Relaxed structures: In2PAs

The crystal structure of In2PAs was changed from Cm to P-4m2 or R3m. The composition was held, and the atoms and the lattice relaxed within each structure's symmetry.

In2PAs (Cm), relaxed in PBE+D3(BJ) (Quantum ESPRESSO):
{"group": "Cm", "cell": {"a": 14.075, "b": 4.248, "c": 7.352, "beta": 100.07}, "sites": [["As", "2a", 0.1879, 0, 0.0645], ["As", "2a", 0.4363, 0, 0.8089], ["In", "2a", 0.0026, 0.5, 0.4938], ["In", "2a", 0.246, 0, 0.7421], ["In", "2a", 0.2539, 0.5, 0.2575], ["In", "2a", 0.4973, 0.5, 0.0066], ["P", "2a", 0.1871, 0.5, 0.56], ["P", "2a", 0.4388, 0.5, 0.3166]]}

In2PAs (Cm), relaxed in rSCAN (VASP):
{"group": "Cm", "cell": {"a": 14.074, "b": 4.247, "c": 7.349, "beta": 100.05}, "sites": [["As", "2a", 0.0636, 0.5, 0.1908], ["As", "2a", 0.312, 0.5, 0.9353], ["In", "2a", 0.0023, 0, 0.994], ["In", "2a", 0.2463, 0, 0.7425], ["In", "2a", 0.2537, 0.5, 0.2574], ["In", "2a", 0.4977, 0, 0.5062], ["P", "2a", 0.0613, 0, 0.6841], ["P", "2a", 0.313, 0, 0.4396]]}

In2PAs (Cm), relaxed in PBE+D3 (CP2K):
{"group": "Cm", "cell": {"a": 14.161, "b": 4.271, "c": 7.397, "beta": 100.07}, "sites": [["As", "2a", 0.1878, 0, 0.0646], ["As", "2a", 0.4362, 0, 0.8087], ["In", "2a", 0.0027, 0.5, 0.4936], ["In", "2a", 0.2459, 0, 0.7425], ["In", "2a", 0.2541, 0.5, 0.2575], ["In", "2a", 0.4973, 0.5, 0.0068], ["P", "2a", 0.1872, 0.5, 0.5599], ["P", "2a", 0.4388, 0.5, 0.3164]]}

In2PAs (P-4m2), relaxed in rSCAN (VASP):
{"group": "P-4m2", "cell": {"a": 4.246, "c": 6.003}, "sites": [["As", "1b", 0.5, 0.5, 0], ["In", "2g", 0, 0.5, 0.2579], ["P", "1d", 0, 0, 0.5]]}

In2PAs (R3m), relaxed in rSCAN (VASP):
{"group": "R3m", "cell": {"a": 4.245, "c": 20.802}, "sites": [["As", "3a", 0, 0, 0.8753], ["In", "3a", 0, 0, 0.0023], ["In", "3a", 0, 0, 0.4977], ["P", "3a", 0, 0, 0.3747]]}

In2PAs (R3m), relaxed in PBE+D3 (CP2K):
{"group": "R3m", "cell": {"a": 4.27, "c": 20.932}, "sites": [["As", "3a", 0, 0, 0.1246], ["In", "3a", 0, 0, 0.5026], ["In", "3a", 0, 0, 0.9975], ["P", "3a", 0, 0, 0.6253]]}
